Relaxed structures: InAlAsSb

One point defect at a time was put into InAlAsSb: In-on-As antisite; Al-on-Sb antisite. The perfect cell has 32 atoms. Its lattice was held, and the atoms relaxed.

InAlAsSb (Pmmn), relaxed in PBEsol:
{"group": "Pmmn", "origin": 2, "cell": {"a": 4.997, "b": 5.629, "c": 6.357}, "sites": [["Al", "2a", 0.25, 0.25, 0.8542], ["As", "2b", 0.25, 0.75, 0.3552], ["In", "2a", 0.25, 0.25, 0.386], ["Sb", "2b", 0.25, 0.75, 0.8951]]}

A neutral In-on-As antisite in InAlAsSb (Pmmn), 32-atom cell, relaxed in PBEsol:
32
Lattice="5.6288 4.997 6.3568 -5.6288 4.997 -6.3568 -5.6288 -4.997 6.3568" pbc="T T T"
Al -5.629 4.876 -5.489
In -5.629 4.914 -2.484
As -2.812 4.822 -2.244
Al -2.801 2.498 -0.891
Sb -5.629 2.498 -0.612
Sb -8.442 -0.015 0.663
Sb -2.816 -0.015 0.663
Sb -2.816 5.012 0.663
Al -5.629 0.034 0.918
Al -5.629 4.963 0.918
Al 0 5.118 0.868
As 0 7.495 2.154
As -5.629 2.498 2.337
In 0 2.498 2.383
In -2.812 7.495 2.404
In -8.37 2.498 2.558
In -2.888 2.498 2.558
In -5.629 -0.13 3.89
In 0 5.08 3.873
As -2.817 -0.175 4.113
As -2.817 5.172 4.113
As 2.817 5.172 4.113
Al -2.828 -2.499 5.466
Sb -5.629 2.498 5.47
Al -2.806 2.498 5.498
Al 2.806 2.498 5.498
Sb 0 2.498 5.646
Sb -5.629 -2.498 5.808
Sb -2.813 0.015 7.02
As 0 2.498 8.471
In -2.817 2.498 8.76
In 0 0.13 10.246

A neutral Al-on-Sb antisite in InAlAsSb (Pmmn), 32-atom cell, relaxed in PBEsol:
32
Lattice="5.6288 4.997 6.3568 -5.6288 4.997 -6.3568 -5.6288 -4.997 6.3568" pbc="T T T"
Al -5.629 4.882 -5.297
As -2.805 4.817 -2.323
Al -2.811 2.498 -0.927
Sb -5.629 2.498 -0.725
Sb -8.46 0.004 0.618
Sb -2.797 0.004 0.618
Sb -2.797 4.993 0.618
Al -5.629 0.02 0.888
Al -5.629 4.977 0.888
Al 0 5.112 1.06
As -5.629 2.498 2.227
As 0 2.498 2.214
As 0 7.495 2.292
In -8.434 2.499 2.499
In -2.823 2.498 2.499
In -5.629 -0.051 3.926
As -2.823 -0.18 4.034
As -2.823 5.177 4.034
As 2.823 5.177 4.034
In 0 0.205 4.141
In 0 4.792 4.141
Al -2.818 -2.498 5.429
Al -2.739 2.498 5.432
Al 2.739 2.498 5.432
Sb -5.629 2.498 5.602
Sb -5.629 -2.498 5.821
Al 0 2.498 5.818
Sb -2.831 -0.004 6.975
As 0 2.498 8.392
In -2.809 2.498 8.711
In 2.809 2.498 8.711
In 0 0.051 10.283
